Relaxed structures: CaFeGe2O6

In CaFeGe2O6, a fraction x of the Ca atoms was replaced by Cd. Every composition used one cell of 20 atoms with 2 of these sites, and the atoms and the lattice relaxed.

CaFeGe2O6 (C2/c), spin-polarized, relaxed in r2SCAN (VASP):
{"group": "C2/c", "cell": {"a": 10.283, "b": 8.897, "c": 5.383, "beta": 103.08}, "sites": [["Ca", "4e", 0, 0.191, 0.75], ["Fe", "4e", 0, 0.4202, 0.25], ["Ge", "8f", 0.2138, 0.1026, 0.2684], ["O", "8f", 0.1135, 0.4032, 0.6412], ["O", "8f", 0.1319, 0.2655, 0.1504], ["O", "8f", 0.1417, 0.0317, 0.5204]]}

CaFeGe2O6 (C2/c), spin-polarized, relaxed in PBEsol (VASP):
{"group": "C2/c", "cell": {"a": 10.271, "b": 8.847, "c": 5.349, "beta": 102.84}, "sites": [["Ca", "4e", 0, 0.1902, 0.75], ["Fe", "4e", 0, 0.421, 0.25], ["Ge", "8f", 0.2144, 0.1041, 0.2691], ["O", "8f", 0.1121, 0.4022, 0.6386], ["O", "8f", 0.1309, 0.2674, 0.1474], ["O", "8f", 0.141, 0.033, 0.5228]]}

CaCdFe2Ge4O12 (C2), spin-polarized, relaxed in PBEsol (VASP):
{"group": "C2", "cell": {"a": 10.203, "b": 8.939, "c": 5.325, "beta": 102.39}, "sites": [["Ca", "2a", 0, 0.805, 0], ["Cd", "2b", 0, 0.1995, 0.5], ["Fe", "2a", 0, 0.422, 0], ["Fe", "2b", 0, 0.5826, 0.5], ["Ge", "4c", 0.2106, 0.1017, 0.024], ["Ge", "4c", 0.2122, 0.8979, 0.5257], ["O", "4c", 0.1128, 0.4088, 0.3856], ["O", "4c", 0.1142, 0.5954, 0.8867], ["O", "4c", 0.1254, 0.2612, 0.8912], ["O", "4c", 0.13, 0.7365, 0.3981], ["O", "4c", 0.1389, 0.039, 0.2891], ["O", "4c", 0.1447, 0.9549, 0.7965]]}

CdFeGe2O6 (C2/c), spin-polarized, relaxed in PBEsol (VASP):
{"group": "C2/c", "cell": {"a": 10.107, "b": 9.054, "c": 5.299, "beta": 101.89}, "sites": [["Cd", "4e", 0, 0.2059, 0.75], ["Fe", "4e", 0, 0.4185, 0.25], ["Ge", "8f", 0.2073, 0.0992, 0.2814], ["O", "8f", 0.1154, 0.4117, 0.6337], ["O", "8f", 0.1251, 0.2575, 0.1442], ["O", "8f", 0.1416, 0.0501, 0.5626]]}
